Ti2AlInN (P2/m)

Ti2AlInN was built from Ti2In2N (R-3m) by making a 1 + 1 superlattice of In and Al (11-20) planes (on the ordered crystal's own axes).

Method
VASP relaxed the cell in r2SCAN, with PBE PAW potentials (N, Al, Ti_sv, In_d), a 520 eV cutoff, Gaussian smearing of 0.1 eV. A copy was also relaxed with PBEsol (VASP) and the machine-learned potential PET-OMat-S.

Computing times, on virtual CPUs of a shared AMD EPYC server
Method | k-points | One run
r2SCAN (VASP) | 10×6×4 | not given
PBEsol (VASP) | 10×6×4 | not given
mBEEF (VASP) | 10×6×4 | not given
PET-OMat-S | n/a | under 1 s on 1 CPU
PBEsol+DMFT (w2dynamics) | 12×8×4 | 9.7 min on 8 CPUs
One run is the wall time to compute the 10-atom cell from scratch, at fixed geometry with those k-points, plus any analysis of its bands, orbitals and charges, which differs between methods. DMFT's k-points and times are for primitive cells, which can have fewer atoms, and one run covers its bands and all the iterations of its loop.

The density of states is a broadened average over interpolated bands, and can be 20% or more from the value at the Fermi level itself. The k-mesh alone can make changes of about 3% in the density of states, so its trend here is hardly resolved.

Structure
data_Ti2AlInN
_symmetry_space_group_name_H-M 'P2/m'
_symmetry_Int_Tables_number 10
_cell_length_a 5.262
_cell_length_b 3.054
_cell_length_c 9.766
_cell_angle_alpha 90
_cell_angle_beta 100.69
_cell_angle_gamma 90
loop_
_atom_site_label
_atom_site_fract_x
_atom_site_fract_y
_atom_site_fract_z
N1 0 0 0
N2 0.5 0.5 0
Ti1 0.7047 0 0.1179
Ti2 0.2111 0.5 0.1202
Al1 0.4549 0 0.3589
In1 0.0452 0.5 0.6434

Properties
Property | Method and value
Formation energy (eV/atom) | r2SCAN gives −0.938, PBEsol gives −0.944, PET-OMat-S gives −0.860
Volume per atom (Å³) | r2SCAN gives 15.42, PBEsol gives 15.11, PET-OMat-S gives 15.60
Bulk modulus (GPa) | PET-OMat-S gives 103
Density of states within 0.4 eV of E_F (states/eV per atom) | r2SCAN gives 0.48, PBEsol gives 0.52

It has no band gap in r2SCAN, and the states at the Fermi level are mainly Ti d. Dynamical mean-field theory (PBEsol+DMFT in w2dynamics; U = 4.6 eV and J = 0.57 eV on Ti d; a static U of 6 eV on N p) describes the paramagnet at 600 K. Such results depend on U and J, and some true Mott insulators stay metals. The paramagnet is a Fermi liquid. It has a mass enhancement of 1.2 and no large unscreened d moment.

Stability
At 0 K, PET-OMat-S finds no imaginary vibration in a supercell of 80 atoms.